Relaxed structures: Ag2ZnGeS2Se2

In Ag2ZnGeS2Se2, every Ge atom was replaced by Si or Sn. Each began in the structure of Ag2ZnGeS2Se2, and the atoms and the lattice relaxed within its symmetry.

Ag2ZnGeS2Se2 (Fmm2), relaxed in HSE12 (our DFT code):
{"group": "Fmm2", "cell": {"a": 7.663, "b": 7.9, "c": 12.325}, "sites": [["Ag", "8b", 0.25, 0.25, 0.4994], ["Ge", "4a", 0, 0, 0.7369], ["S", "8d", 0.2368, 0, 0.6294], ["Se", "8c", 0, 0.242, 0.8491], ["Zn", "4a", 0, 0, 0.2339]]}

Ag2ZnGeS2Se2 (Fmm2), relaxed in LDA (CP2K):
{"group": "Fmm2", "cell": {"a": 7.542, "b": 7.812, "c": 11.877}, "sites": [["Ag", "8b", 0.25, 0.25, 0.0008], ["Ge", "4a", 0, 0, 0.7371], ["S", "8d", 0.2405, 0, 0.625], ["Se", "8c", 0, 0.2459, 0.8525], ["Zn", "4a", 0, 0, 0.2326]]}

Ag2ZnSiS2Se2 (Fmm2), relaxed in r2SCAN (our DFT code):
{"group": "Fmm2", "cell": {"a": 7.535, "b": 7.776, "c": 12.236}, "sites": [["Ag", "8b", 0.25, 0.25, 0.4995], ["S", "8d", 0.2313, 0, 0.6317], ["Se", "8c", 0, 0.2356, 0.8467], ["Si", "4a", 0, 0, 0.7352], ["Zn", "4a", 0, 0, 0.2353]]}

Ag2ZnSiS2Se2 (Fmm2), relaxed in PBEsol (our DFT code):
{"group": "Fmm2", "cell": {"a": 7.504, "b": 7.774, "c": 11.949}, "sites": [["Ag", "8b", 0.25, 0.25, 0.0007], ["S", "8d", 0.2329, 0, 0.6287], ["Se", "8c", 0, 0.237, 0.8489], ["Si", "4a", 0, 0, 0.7352], ["Zn", "4a", 0, 0, 0.2346]]}

Ag2ZnSiS2Se2 (Fmm2), relaxed in HSE12 (our DFT code):
{"group": "Fmm2", "cell": {"a": 7.574, "b": 7.809, "c": 12.249}, "sites": [["Ag", "8b", 0.25, 0.25, 0.4991], ["S", "8d", 0.2296, 0, 0.6325], ["Se", "8c", 0, 0.2339, 0.8461], ["Si", "4a", 0, 0, 0.7352], ["Zn", "4a", 0, 0, 0.2358]]}

Ag2ZnSnS2Se2 (Fmm2), relaxed in PBEsol (our DFT code):
{"group": "Fmm2", "cell": {"a": 7.817, "b": 8.085, "c": 12.08}, "sites": [["Ag", "8b", 0.25, 0.25, 0.0012], ["S", "8d", 0.2453, 0, 0.1193], ["Se", "8c", 0, 0.2385, 0.3579], ["Sn", "4a", 0, 0, 0.7388], ["Zn", "4a", 0, 0, 0.2309]]}

Ag2ZnSnS2Se2 (Fmm2), relaxed in HSE12 (our DFT code):
{"group": "Fmm2", "cell": {"a": 7.868, "b": 8.103, "c": 12.435}, "sites": [["Ag", "8b", 0.25, 0.25, 0.4995], ["S", "8d", 0.2494, 0, 0.1243], ["Se", "8c", 0, 0.243, 0.354], ["Sn", "4a", 0, 0, 0.7385], ["Zn", "4a", 0, 0, 0.2321]]}

Ag2ZnSnS2Se2 (Fmm2), relaxed in HSE06 (VASP):
{"group": "Fmm2", "cell": {"a": 7.879, "b": 8.117, "c": 12.424}, "sites": [["Ag", "8b", 0.25, 0.25, 0.4997], ["S", "8d", 0.2493, 0, 0.1238], ["Se", "8c", 0, 0.2429, 0.3545], ["Sn", "4a", 0, 0, 0.7384], ["Zn", "4a", 0, 0, 0.2321]]}

Ag2ZnSnS2Se2 (Fmm2), relaxed in LDA (CP2K):
{"group": "Fmm2", "cell": {"a": 7.756, "b": 8.01, "c": 11.959}, "sites": [["Ag", "8b", 0.25, 0.25, 0.0008], ["S", "8d", 0.2453, 0, 0.1193], ["Se", "8c", 0, 0.2392, 0.358], ["Sn", "4a", 0, 0, 0.7387], ["Zn", "4a", 0, 0, 0.2312]]}

Ag2ZnSiS2Se2 (Fmm2), held on the lattice of Ag2ZnGeS2Se2, relaxed in r2SCAN (our DFT code):
{"group": "Fmm2", "cell": {"a": 7.627, "b": 7.873, "c": 12.302}, "sites": [["Ag", "8b", 0.25, 0.25, 0.4996], ["S", "8d", 0.2304, 0, 0.6321], ["Se", "8c", 0, 0.2346, 0.8462], ["Si", "4a", 0, 0, 0.735], ["Zn", "4a", 0, 0, 0.2357]]}

Ag2ZnSiS2Se2 (Fmm2), held on the lattice of Ag2ZnGeS2Se2, relaxed in PBEsol (our DFT code):
{"group": "Fmm2", "cell": {"a": 7.605, "b": 7.88, "c": 12.002}, "sites": [["Ag", "8b", 0.25, 0.25, 0.0008], ["S", "8d", 0.2319, 0, 0.6289], ["Se", "8c", 0, 0.2359, 0.8486], ["Si", "4a", 0, 0, 0.735], ["Zn", "4a", 0, 0, 0.235]]}

Ag2ZnSiS2Se2 (Fmm2), held on the lattice of Ag2ZnGeS2Se2, relaxed in HSE12 (our DFT code):
{"group": "Fmm2", "cell": {"a": 7.664, "b": 7.902, "c": 12.323}, "sites": [["Ag", "8b", 0.25, 0.25, 0.499], ["S", "8d", 0.2287, 0, 0.6331], ["Se", "8c", 0, 0.2329, 0.8455], ["Si", "4a", 0, 0, 0.7349], ["Zn", "4a", 0, 0, 0.2363]]}

Ag2ZnSiS2Se2 (Fmm2), held on the lattice of Ag2ZnGeS2Se2, relaxed in HSE06 (VASP):
{"group": "Fmm2", "cell": {"a": 7.672, "b": 7.913, "c": 12.313}, "sites": [["Ag", "8b", 0.25, 0.25, 0.4992], ["S", "8d", 0.2285, 0, 0.6327], ["Se", "8c", 0, 0.2327, 0.8457], ["Si", "4a", 0, 0, 0.7347], ["Zn", "4a", 0, 0, 0.2364]]}
